Relaxed structures: SnGeSi4O12

Biaxial strain was applied to SnGeSi4O12 in the (001) plane. Positive strain is tensile. Indices refer to the conventional cell of the ordered crystal (C2). The atoms and the rest of the lattice relaxed, so that the only stress is the imposed one.

SnGeSi4O12 (C2), -2% biaxial strain in the (001) plane, relaxed in PBE (VASP):
{"group": "C2", "cell": {"a": 14.126, "b": 4.881, "c": 9.084, "beta": 127.99}, "sites": [["Ge", "2a", 0, 0.5277, 0], ["O", "4c", 0.0607, 0.7381, 0.9203], ["O", "4c", 0.0613, 0.3003, 0.4112], ["O", "4c", 0.1183, 0.3259, 0.1832], ["O", "4c", 0.1247, 0.8112, 0.6997], ["O", "4c", 0.2132, 0.9342, 0.445], ["O", "4c", 0.2151, 0.3919, 0.9315], ["Si", "4c", 0.1691, 0.2526, 0.3961], ["Si", "4c", 0.1697, 0.7086, 0.9037], ["Sn", "2b", 0, 0.0468, 0.5]]}

SnGeSi4O12 (C2), -1% biaxial strain in the (001) plane, relaxed in PBE (VASP):
{"group": "C2", "cell": {"a": 14.27, "b": 4.931, "c": 9.1, "beta": 128.26}, "sites": [["Ge", "2a", 0, 0.527, 0], ["O", "4c", 0.0624, 0.7335, 0.9232], ["O", "4c", 0.0627, 0.2945, 0.414], ["O", "4c", 0.117, 0.3265, 0.1838], ["O", "4c", 0.123, 0.8102, 0.6999], ["O", "4c", 0.2155, 0.9397, 0.446], ["O", "4c", 0.2168, 0.397, 0.9329], ["Si", "4c", 0.1693, 0.2533, 0.3978], ["Si", "4c", 0.1698, 0.7091, 0.9052], ["Sn", "2b", 0, 0.0455, 0.5]]}

SnGeSi4O12 (C2), +1% biaxial strain in the (001) plane, relaxed in PBE (VASP):
{"group": "C2", "cell": {"a": 14.558, "b": 5.03, "c": 9.152, "beta": 128.83}, "sites": [["Ge", "2a", 0, 0.5255, 0], ["O", "4c", 0.0666, 0.283, 0.4219], ["O", "4c", 0.0666, 0.7248, 0.9314], ["O", "4c", 0.1134, 0.3264, 0.1855], ["O", "4c", 0.1186, 0.8065, 0.7002], ["O", "4c", 0.2203, 0.9519, 0.4487], ["O", "4c", 0.2203, 0.4078, 0.9366], ["Si", "4c", 0.1696, 0.2551, 0.4014], ["Si", "4c", 0.1702, 0.7105, 0.9087], ["Sn", "2b", 0, 0.0423, 0.5]]}

SnGeSi4O12 (C2), +2% biaxial strain in the (001) plane, relaxed in PBE (VASP):
{"group": "C2", "cell": {"a": 14.596, "b": 5.08, "c": 9.188, "beta": 128.59}, "sites": [["Ge", "2a", 0, 0.4754, 0], ["O", "4c", 0.0691, 0.7227, 0.7108], ["O", "4c", 0.0692, 0.2792, 0.2017], ["O", "4c", 0.111, 0.6742, 0.0357], ["O", "4c", 0.1158, 0.1965, 0.5312], ["O", "4c", 0.2222, 0.5866, 0.5052], ["O", "4c", 0.2231, 0.0409, 0.9955], ["Si", "4c", 0.1697, 0.7434, 0.9359], ["Si", "4c", 0.1703, 0.2887, 0.43], ["Sn", "2b", 0, 0.9601, 0.5]]}

SnGeSi4O12 (C2), +2% biaxial strain in the (001) plane, other dimensions held, relaxed in PBE (VASP):
{"group": "C2", "cell": {"a": 14.604, "b": 5.08, "c": 9.194, "beta": 128.62}, "sites": [["Ge", "2a", 0, 0.4756, 0], ["O", "4c", 0.0691, 0.7227, 0.7107], ["O", "4c", 0.0693, 0.2793, 0.2016], ["O", "4c", 0.1109, 0.6744, 0.0354], ["O", "4c", 0.1157, 0.1965, 0.5309], ["O", "4c", 0.2223, 0.5865, 0.5052], ["O", "4c", 0.2232, 0.0407, 0.9955], ["Si", "4c", 0.1697, 0.7433, 0.9359], ["Si", "4c", 0.1703, 0.2886, 0.43], ["Sn", "2b", 0, 0.9602, 0.5]]}
